Orthorhombic Si3C2Ge from first principles

The starting structure is that of SiC (F-43m), with 1/3 of the C replaced by Ge in one ordered arrangement.

Method
r2SCAN: meta-GGA DFT (VASP), gave the structure
PET-MAD-S 1.6: machine-learned potential, relaxed for itself

Computing times, on virtual CPUs of a shared Intel Xeon server
Method | k-points | One run
r2SCAN (VASP) | 10×3×7 | not given
r2SCAN (GPAW) | 10×3×7 | 91 s on 8 CPUs
HSE06 (VASP) | 6×2×4 | not given
PET-MAD-S 1.6 | n/a | under 1 s on 1 CPU
One run is the wall time to compute the 12-atom cell from scratch, at fixed geometry with those k-points, plus any analysis of its bands, orbitals and charges, which differs between methods.

The formation energy's elemental references include diamond-cubic C. The density of states is a broadened average over interpolated bands, and can be 20% or more from the value at the Fermi level itself.

Structure
The crystal is orthorhombic (Pmn21). Its primitive cell in fractional coordinates:
a, b, c = 3.121, 10.795, 4.567 Å; α, β, γ = 90°, 90°, 90°
C 0 0.7096 0.0088
C 0.5 0.568 0.5115
C 0 0.432 0.0115
C 0.5 0.2904 0.5088
Si 0.5 0.7041 0.7716
Si 0 0.5728 0.2692
Si 0.5 0.4272 0.7692
Si 0 0.2959 0.2716
Si 0.5 0.1227 0.6492
Si 0 0.8773 0.1492
Ge 0 0.0999 0.0397
Ge 0.5 0.9001 0.5397

Properties
Property | Method and value
Formation energy (eV/atom) | r2SCAN gives 0.047, PET-MAD-S 1.6 gives 0.053
Volume per atom (Å³) | r2SCAN gives 12.82, PET-MAD-S 1.6 gives 12.97
Bulk modulus (GPa) | PET-MAD-S 1.6 gives 152
Density of states within 0.4 eV of E_F (states/eV per atom) | r2SCAN gives 0.10

It has no band gap in r2SCAN, and the states at the Fermi level are mainly Ge p and Si p.

Stability
At 0 K, PET-MAD-S 1.6 finds no imaginary vibration in a supercell of 48 atoms. In r2SCAN it is unstable against its elements.